Orthorhombic CdMg2HgS3Se from first principles

This crystal was modelled from CdZn3S3Se (Amm2; itself made from ZnS by substitution) by replacing Zn by Hg, then replacing 66.7% of the Hg by Mg in an ordered pattern.

How was it computed?
VASP relaxed the cell in r2SCAN, with PBE PAW potentials (Mg, S, Se, Cd, Hg), a 450 eV cutoff, Gaussian smearing of 0.02 eV. That geometry also served for the hybrid HSE06 (VASP). A copy was also relaxed with PBEsol (VASP).

Computing times, on virtual CPUs of a shared Intel Xeon server
Method | k-points | One run
r2SCAN (VASP) | 6×4×4 | not given
r2SCAN (GPAW) | 6×4×4 | 6.5 min on 8 CPUs
PBEsol (VASP) | 6×4×4 | not given
MS2 (VASP) | 6×4×4 | not given
HSE06 (VASP) | 4×2×2 | not given
One run is the wall time to compute the 8-atom cell from scratch, at fixed geometry with those k-points, plus any analysis of its bands, orbitals and charges, which differs between methods.

Spin-orbit coupling is left out of the properties listed below, though the crystal holds Hg. The formation energy's elemental references include the S8 molecule.

Where are the atoms?
The crystal is orthorhombic (Amm2). Its primitive cell in extended XYZ format, in Å:
8
Lattice="4.1472 0 0 0 4.1557 5.793 0 -4.1557 5.793" pbc="T T T"
S 0 0 1.544
S 2.074 -2.072 4.252
S 2.074 2.072 4.252
Mg 0 2.025 2.934
Mg 0 -2.025 2.934
Hg 2.074 0 11.579
Se 0 0 7.329
Cd 2.074 0 5.727

What is known of its stability?
At 0 K, PBEsol finds no imaginary vibration at the zone centre. Its r2SCAN energy of mixing from CdHg3S3Se and CdMg3S3Se in the Amm2 structure is +7 meV/atom.

What does the calculation predict?
Property | Method and value
Band gap (eV) | r2SCAN gives 1.56, HSE06 gives 2.13, PBEsol gives 1.12
Formation energy (eV/atom) | r2SCAN gives −1.037, PBEsol gives −0.864
Volume per atom (Å³) | r2SCAN gives 24.96, PBEsol gives 24.61
Harmonic-mean electron mass (m_e) | r2SCAN gives 0.194, PBEsol gives 0.155

In r2SCAN the gap is direct; the valence edge is mainly Se p and S p; the conduction edge is mainly Hg s and S s.